Relaxed structures: ZrTa2C

In ZrTa2C, a fraction x of the C atoms was replaced by B. Every composition used one cell of 12 atoms with 3 of these sites, and the atoms and the lattice relaxed.

ZrTa2C (C2/m), relaxed in PBEsol (our DFT code):
{"group": "C2/m", "cell": {"a": 4.78, "b": 8.698, "c": 3.059, "beta": 90.07}, "sites": [["C", "2b", 0, 0.5, 0], ["Ta", "4h", 0, 0.3292, 0.5], ["Zr", "2a", 0, 0, 0]]}

ZrTa2C (C2/m), relaxed in TM (VASP):
{"group": "C2/m", "cell": {"a": 4.811, "b": 8.72, "c": 3.07, "beta": 90.11}, "sites": [["C", "2b", 0, 0.5, 0], ["Ta", "4h", 0, 0.3296, 0.5], ["Zr", "2a", 0, 0, 0]]}

Zr3Ta6BC2 (C2/m), relaxed in r2SCAN (our DFT code):
{"group": "C2/m", "cell": {"a": 7.891, "b": 8.763, "c": 5.764, "beta": 95.29}, "sites": [["B", "2c", 0, 0, 0.5], ["C", "4i", 0.1649, 0.5, 0.1662], ["Ta", "4g", 0, 0.3309, 0], ["Ta", "8j", 0.1707, 0.173, 0.6708], ["Zr", "2d", 0, 0.5, 0.5], ["Zr", "4i", 0.1682, 0, 0.1606]]}

Zr3Ta6BC2 (C2/m), relaxed in HSE12s (our DFT code):
{"group": "C2/m", "cell": {"a": 7.881, "b": 8.749, "c": 5.754, "beta": 95.26}, "sites": [["B", "2c", 0, 0, 0.5], ["C", "4i", 0.1649, 0.5, 0.1659], ["Ta", "4g", 0, 0.3321, 0], ["Ta", "8j", 0.171, 0.172, 0.6712], ["Zr", "2d", 0, 0.5, 0.5], ["Zr", "4i", 0.1685, 0, 0.1604]]}

Zr3Ta6BC2 (C2/m), relaxed in HSE06 (our DFT code):
{"group": "C2/m", "cell": {"a": 7.882, "b": 8.752, "c": 5.753, "beta": 95.2}, "sites": [["B", "2c", 0, 0, 0.5], ["C", "4i", 0.1649, 0.5, 0.166], ["Ta", "4g", 0, 0.3317, 0], ["Ta", "8j", 0.1709, 0.1723, 0.6711], ["Zr", "2d", 0, 0.5, 0.5], ["Zr", "4i", 0.1685, 0, 0.1605]]}

Zr3Ta6B2C (C2/m), relaxed in PBEsol (our DFT code):
{"group": "C2/m", "cell": {"a": 7.862, "b": 8.739, "c": 5.735, "beta": 94.79}, "sites": [["B", "4i", 0.168, 0, 0.6657], ["C", "2b", 0, 0.5, 0], ["Ta", "4h", 0, 0.1782, 0.5], ["Ta", "8j", 0.1627, 0.3272, 0.1627], ["Zr", "2a", 0, 0, 0], ["Zr", "4i", 0.165, 0.5, 0.6727]]}

Zr3Ta6B2C (C2/m), relaxed in r2SCAN (our DFT code):
{"group": "C2/m", "cell": {"a": 7.928, "b": 8.813, "c": 5.793, "beta": 94.93}, "sites": [["B", "4i", 0.1682, 0, 0.6663], ["C", "2b", 0, 0.5, 0], ["Ta", "4h", 0, 0.1762, 0.5], ["Ta", "8j", 0.1628, 0.3287, 0.1628], ["Zr", "2a", 0, 0, 0], ["Zr", "4i", 0.1652, 0.5, 0.6722]]}

ZrTa2B (C2/m), relaxed in PBEsol (our DFT code):
{"group": "C2/m", "cell": {"a": 4.823, "b": 8.76, "c": 3.133, "beta": 90.08}, "sites": [["B", "2b", 0, 0.5, 0], ["Ta", "4h", 0, 0.3224, 0.5], ["Zr", "2a", 0, 0, 0]]}
